Relaxed structures: Ta3Mo2C5

In Ta3Mo2C5, one Ta atom in 9 (site 1 of 2) was replaced by Zr or Nb. All runs used one cell of 30 atoms, in which the atoms and the lattice relaxed.

Ta3Mo2C5 (C2/m), relaxed in PBEsol (GPAW):
{"group": "C2/m", "cell": {"a": 10.345, "b": 3.111, "c": 7.675, "beta": 119.85}, "sites": [["C", "2a", 0, 0, 0], ["C", "4i", 0.0979, 0.5, 0.3959], ["C", "4i", 0.2002, 0, 0.797], ["Mo", "4i", 0.1138, 0.5, 0.9014], ["Ta", "2c", 0, 0, 0.5], ["Ta", "4i", 0.1924, 0, 0.2904]]}

Zr substituting for Ta (site 1 of 2) in Ta3Mo2C5 (C2/m), 1 in 9, relaxed in PBEsol (GPAW):
30
Lattice="-5.1871 -4.6819 0.0254 -5.1871 4.6819 0.0254 3.8051 0 -6.6976" pbc="T T T"
C -6.576 0 -6.588
Mo -2.956 -3.112 -6.014
Mo -2.96 0 -6.002
Mo -2.956 3.112 -6.014
C -4.233 -1.554 -5.296
C 0.955 0 -5.33
C -4.233 1.554 -5.296
Ta -0.486 -1.564 -4.751
Ta -0.486 1.564 -4.751
Ta -5.665 0 -4.697
C -1.877 0 -4.068
C -1.868 -3.119 -4.028
C -1.868 3.119 -4.028
Ta 1.905 0 -3.365
Ta -3.279 -1.562 -3.32
Ta -3.279 1.562 -3.32
C -4.671 -3.097 -2.635
C -4.688 0 -2.611
C -4.671 3.097 -2.635
Ta -6.068 -1.559 -1.901
Zr -0.91 0 -1.95
Ta -6.068 1.559 -1.901
C -2.376 -1.603 -1.333
C -7.498 0 -1.341
C -2.376 1.603 -1.333
Mo -3.629 -3.189 -0.629
Mo -3.623 0 -0.637
Mo -3.629 3.189 -0.629
C -5.186 -1.561 0.024
C -5.186 1.561 0.024

Nb substituting for Ta (site 1 of 2) in Ta3Mo2C5 (C2/m), 1 in 9, relaxed in PBEsol (GPAW) (doubtful: the cells may differ in a second way, such as a distortion that only some of them made, so their differences needn't come from the stated change):
30
Lattice="-5.1733 -4.6721 0.0201 -5.1733 4.6721 0.0201 3.7883 0 -6.6639" pbc="T T T"
C 3.753 0 -6.641
Mo -2.929 -3.12 -5.996
Mo -2.929 0 -5.976
Mo -2.929 3.12 -5.996
C -4.22 -1.56 -5.286
C 0.945 0 -5.312
C -4.22 1.56 -5.286
Ta -0.495 -1.554 -4.719
Ta -5.653 0 -4.686
Ta -0.495 1.554 -4.719
C -1.867 -3.114 -4.005
C -1.874 0 -4.014
C -1.867 3.114 -4.005
Ta -3.269 -1.558 -3.305
Ta 1.889 0 -3.336
Ta -3.269 1.558 -3.305
C -4.683 -3.116 -2.62
C -4.685 0 -2.618
C -4.683 3.116 -2.62
Ta -6.056 -1.573 -1.903
Nb -0.896 0 -1.924
Ta -6.056 1.573 -1.903
C -2.373 -1.597 -1.322
C -7.46 0 -1.341
C -2.373 1.597 -1.322
Mo -3.583 0 -0.67
Mo -3.664 -3.244 -0.633
Mo -3.664 3.244 -0.633
C -5.159 -1.564 0.017
C -5.159 1.564 0.017
